Na2La2Sn3O10 (I4/mmm)

Na2La2Sn3O10 was derived from Na2La2Ti3O10 (I4/mmm) by replacing Ti by Sn.

r2SCAN: meta-GGA DFT (our DFT code), gave the structure
B3LYP: hybrid DFT (our DFT code), at the r2SCAN geometry
PBEsol: plane-wave DFT (our DFT code), relaxed for itself

Computing times, on virtual CPUs of a shared Intel Xeon (Granite Rapids) server
Method | k-points | One run
r2SCAN (our DFT code) | 5×5×5 | 1.9 min on 1 CPU
r2SCAN (VASP) | 5×5×5 | not given
PBEsol (our DFT code) | 5×5×5 | 64 s on 1 CPU
r2SCAN+D3(BJ) (our DFT code) | 5×5×5 | 53 s on 1 CPU
B3LYP (our DFT code) | 3×3×3 | 3.2 min on 2 CPUs
One run is the wall time to compute the 17-atom cell from scratch, at fixed geometry with those k-points, plus any analysis of its bands, orbitals and charges, which differs between methods.

A machine-learned potential finds that this structure, once disturbed, distorts and gains at least 30 meV per atom.

Band gap (eV): r2SCAN gives 2.56, B3LYP gives 3.79, PBEsol gives 1.91
Formation energy (eV/atom): r2SCAN gives −2.340, PBEsol gives −2.175
Volume per atom (Å³): r2SCAN gives 14.02, PBEsol gives 13.97
Harmonic-mean electron mass (m_e): r2SCAN gives 0.315, PBEsol gives 0.290

In r2SCAN the gap is direct; the valence edge is mainly O p; the conduction edge is mainly Sn s and O s.

At 0 K, PBEsol finds it unstable, with imaginary vibration at the zone centre (down to 96i cm⁻¹).

The crystal is tetragonal (I4/mmm). Its primitive cell in extended XYZ format, in Å:
17
Lattice="0 -3.9788 0 -3.9788 0 0 1.9894 -1.9894 -15.0522" pbc="T T T"
O 0 -1.989 -3.799
O -1.989 -3.979 -3.799
O -1.989 -3.979 -11.253
O 0 -1.989 -11.253
O 0 -3.979 -6.268
O -1.989 -1.989 -8.784
O 0 -1.989 0
O -1.989 -1.989 -13.027
O 0 -3.979 -2.026
O -1.989 0 0
Na 0 -3.979 -8.471
Na -1.989 -1.989 -6.581
Sn 0 -3.979 -4.342
Sn -1.989 -1.989 -10.71
Sn 0 0 0
La 0 -3.979 -12.839
La -1.989 -1.989 -2.213